Monoclinic As4Se3SCl4 from first principles

This crystal was modelled from AsSBr (P21/m) by replacing Br by Cl, then replacing 75% of the S by Se in an ordered pattern.

How was it computed?
The geometry is from r2SCAN+D3(BJ) (our DFT code, 500 eV cutoff) under symmetry constraints. Values from the hybrid HSE06+D3(BJ) (our DFT code) and rVV10 (our DFT code) follow a separate relaxation.

Computing times, on virtual CPUs of a shared AMD EPYC server
Method | k-points | One run
r2SCAN+D3(BJ) (our DFT code) | 4×4×4 | 1.7 min on 1 CPU
rVV10 (our DFT code) | 4×4×4 | 53 s on 1 CPU
rSCAN (VASP) | 4×4×4 | not given
DD-RSH-CAM (VASP) | 3×3×3 | not given
HSE06+D3(BJ) (our DFT code) | 3×3×3 | 79 s on 2 CPUs
One run is the wall time to compute the 12-atom cell from scratch, at fixed geometry with those k-points, plus any analysis of its bands, orbitals and charges, which differs between methods. One run of DD-RSH-CAM (VASP) leaves out the run for its permittivity. Semilocal runs correct the energies, forces and stresses of HSE06+D3(BJ) (our DFT code) for a coarse k-mesh, and a single run's time leaves them out.

The formation energy's elemental references include the S8 molecule. HSE06+D3(BJ) (our DFT code): In tests on layered crystals, this functional made a layer's own lattice about 1% too small, and put the layers about 3% too close. The HSE06+D3(BJ) k-mesh is coarse, which can put its gap about 0.05 eV off.

Where are the atoms?
data_As4Se3SCl4
_symmetry_space_group_name_H-M 'Cm'
_symmetry_Int_Tables_number 8
_cell_length_a 12.325
_cell_length_b 7.497
_cell_length_c 8.91
_cell_angle_alpha 90
_cell_angle_beta 133.41
_cell_angle_gamma 90
loop_
_atom_site_label
_atom_site_fract_x
_atom_site_fract_y
_atom_site_fract_z
Se1 0.2858 0.2493 0.0783
Se2 0.4563 0 0.9108
S1 0.9878 0 0.9285
As1 0.0191 0.2501 0.7739
As2 0.2426 0 0.2133
As3 0.7187 0 0.2442
Cl1 0.1752 0.2748 0.3874
Cl2 0.5804 0 0.6326
Cl3 0.0538 0 0.5914

What does the calculation predict?
Property | Method and value
Band gap (eV) | r2SCAN+D3(BJ) gives 1.21, HSE06+D3(BJ) gives 1.56, rVV10 gives 1.02
Formation energy (eV/atom) | r2SCAN+D3(BJ) gives −0.434, HSE06+D3(BJ) gives −0.390, rVV10 gives −0.479
Volume per atom (Å³) | r2SCAN+D3(BJ) gives 24.92, HSE06+D3(BJ) gives 23.95, rVV10 gives 24.82
Bulk modulus (GPa) | rVV10 gives 27

In r2SCAN+D3(BJ) the gap is nearly direct in this ordered cell; the conduction edge is mainly As p.

What is known of its stability?
At 0 K, r2SCAN+D3(BJ) finds it unstable, with imaginary vibration at the zone centre (down to 93i cm⁻¹), though rVV10 finds no imaginary vibration at the zone centre.